Relaxed structures: Cs2SnHgBr6

Biaxial strain was applied to Cs2SnHgBr6 in the (0001) plane. Positive strain is tensile. The atoms and the rest of the lattice relaxed, so that the only stress is the imposed one.

Cs2SnHgBr6 (R-3), relaxed in vdW-DF (SIESTA):
{"group": "R-3", "cell": {"a": 8.233, "c": 19.605}, "sites": [["Br", "18f", 0.0073, 0.5519, 0.7487], ["Cs", "6c", 0, 0, 0.2492], ["Hg", "3a", 0, 0, 0], ["Sn", "3b", 0, 0, 0.5]]}

Cs2SnHgBr6 (R-3), +1.2% biaxial strain in the (0001) plane, relaxed in HSE06 (our DFT code):
{"group": "R-3", "cell": {"a": 8.213, "c": 19.426}, "sites": [["Br", "18f", 0.0062, 0.5367, 0.7488], ["Cs", "6c", 0, 0, 0.2491], ["Hg", "3a", 0, 0, 0], ["Sn", "3b", 0, 0, 0.5]]}

Cs2SnHgBr6 (R-3), +1.2% biaxial strain in the (0001) plane, relaxed in PBEsol (our DFT code):
{"group": "R-3", "cell": {"a": 8.095, "c": 19.022}, "sites": [["Br", "18f", 0.0045, 0.5404, 0.7491], ["Cs", "6c", 0, 0, 0.2489], ["Hg", "3a", 0, 0, 0], ["Sn", "3b", 0, 0, 0.5]]}

Cs2SnHgBr6 (R-3), +1.2% biaxial strain in the (0001) plane, relaxed in r2SCAN (our DFT code):
{"group": "R-3", "cell": {"a": 8.175, "c": 19.378}, "sites": [["Br", "18f", 0.0043, 0.5303, 0.7491], ["Cs", "6c", 0, 0, 0.2494], ["Hg", "3a", 0, 0, 0], ["Sn", "3b", 0, 0, 0.5]]}

Cs2SnHgBr6 (R-3), +1.2% biaxial strain in the (0001) plane, relaxed in vdW-DF (SIESTA):
{"group": "R-3", "cell": {"a": 8.332, "c": 19.288}, "sites": [["Br", "18f", 0.0079, 0.556, 0.7488], ["Cs", "6c", 0, 0, 0.2486], ["Hg", "3a", 0, 0, 0], ["Sn", "3b", 0, 0, 0.5]]}

Cs2SnHgBr6 (R-3), +2.4% biaxial strain in the (0001) plane, relaxed in HSE06 (our DFT code):
{"group": "R-3", "cell": {"a": 8.31, "c": 19.165}, "sites": [["Br", "18f", 0.0065, 0.5384, 0.7489], ["Cs", "6c", 0, 0, 0.2486], ["Hg", "3a", 0, 0, 0], ["Sn", "3b", 0, 0, 0.5]]}

Cs2SnHgBr6 (R-3), +2.4% biaxial strain in the (0001) plane, relaxed in PBEsol (our DFT code):
{"group": "R-3", "cell": {"a": 8.191, "c": 18.726}, "sites": [["Br", "18f", 0.0047, 0.5437, 0.7491], ["Cs", "6c", 0, 0, 0.2484], ["Hg", "3a", 0, 0, 0], ["Sn", "3b", 0, 0, 0.5]]}

Cs2SnHgBr6 (R-3), +2.4% biaxial strain in the (0001) plane, relaxed in r2SCAN (our DFT code):
{"group": "R-3", "cell": {"a": 8.272, "c": 19.103}, "sites": [["Br", "18f", 0.0046, 0.5346, 0.7491], ["Cs", "6c", 0, 0, 0.2489], ["Hg", "3a", 0, 0, 0], ["Sn", "3b", 0, 0, 0.5]]}

Cs2SnHgBr6 (R-3), +2.4% biaxial strain in the (0001) plane, relaxed in vdW-DF (SIESTA):
{"group": "R-3", "cell": {"a": 8.431, "c": 18.986}, "sites": [["Br", "18f", 0.0083, 0.5594, 0.7489], ["Cs", "6c", 0, 0, 0.2482], ["Hg", "3a", 0, 0, 0], ["Sn", "3b", 0, 0, 0.5]]}

Cs2SnHgBr6 (R-3), +3.6% biaxial strain in the (0001) plane, relaxed in HSE06 (our DFT code):
{"group": "R-3", "cell": {"a": 8.408, "c": 18.917}, "sites": [["Br", "18f", 0.0068, 0.5398, 0.749], ["Cs", "6c", 0, 0, 0.2482], ["Hg", "3a", 0, 0, 0], ["Sn", "3b", 0, 0, 0.5]]}

Cs2SnHgBr6 (R-3), +3.6% biaxial strain in the (0001) plane, relaxed in PBEsol (our DFT code):
{"group": "R-3", "cell": {"a": 8.287, "c": 18.462}, "sites": [["Br", "18f", 0.0048, 0.5444, 0.7491], ["Cs", "6c", 0, 0, 0.2481], ["Hg", "3a", 0, 0, 0], ["Sn", "3b", 0, 0, 0.5]]}

Cs2SnHgBr6 (R-3), +3.6% biaxial strain in the (0001) plane, relaxed in r2SCAN (our DFT code):
{"group": "R-3", "cell": {"a": 8.369, "c": 18.844}, "sites": [["Br", "18f", 0.0048, 0.5371, 0.7491], ["Cs", "6c", 0, 0, 0.2484], ["Hg", "3a", 0, 0, 0], ["Sn", "3b", 0, 0, 0.5]]}

Cs2SnHgBr6 (R-3), +3.6% biaxial strain in the (0001) plane, relaxed in vdW-DF (SIESTA):
{"group": "R-3", "cell": {"a": 8.529, "c": 18.696}, "sites": [["Br", "18f", 0.0086, 0.5624, 0.749], ["Cs", "6c", 0, 0, 0.2481], ["Hg", "3a", 0, 0, 0], ["Sn", "3b", 0, 0, 0.5]]}

Cs2SnHgBr6 (R-3), +3.6% biaxial strain in the (0001) plane, other dimensions held, relaxed in HSE06 (our DFT code):
{"group": "R-3", "cell": {"a": 8.408, "c": 19.742}, "sites": [["Br", "18f", 0.0065, 0.5239, 0.7488], ["Cs", "6c", 0, 0, 0.2482], ["Hg", "3a", 0, 0, 0], ["Sn", "3b", 0, 0, 0.5]]}

Cs2SnHgBr6 (R-3), +3.6% biaxial strain in the (0001) plane, other dimensions held, relaxed in PBEsol (our DFT code):
{"group": "R-3", "cell": {"a": 8.287, "c": 19.335}, "sites": [["Br", "18f", 0.0048, 0.5315, 0.7491], ["Cs", "6c", 0, 0, 0.248], ["Hg", "3a", 0, 0, 0], ["Sn", "3b", 0, 0, 0.5]]}

Cs2SnHgBr6 (R-3), +3.6% biaxial strain in the (0001) plane, other dimensions held, relaxed in r2SCAN (our DFT code):
{"group": "R-3", "cell": {"a": 8.369, "c": 19.648}, "sites": [["Br", "18f", 0.0048, 0.5239, 0.7491], ["Cs", "6c", 0, 0, 0.2485], ["Hg", "3a", 0, 0, 0], ["Sn", "3b", 0, 0, 0.5]]}

Cs2SnHgBr6 (R-3), +3.6% biaxial strain in the (0001) plane, other dimensions held, relaxed in vdW-DF (SIESTA):
{"group": "R-3", "cell": {"a": 8.529, "c": 19.599}, "sites": [["Br", "18f", 0.0084, 0.5498, 0.7487], ["Cs", "6c", 0, 0, 0.2476], ["Hg", "3a", 0, 0, 0], ["Sn", "3b", 0, 0, 0.5]]}
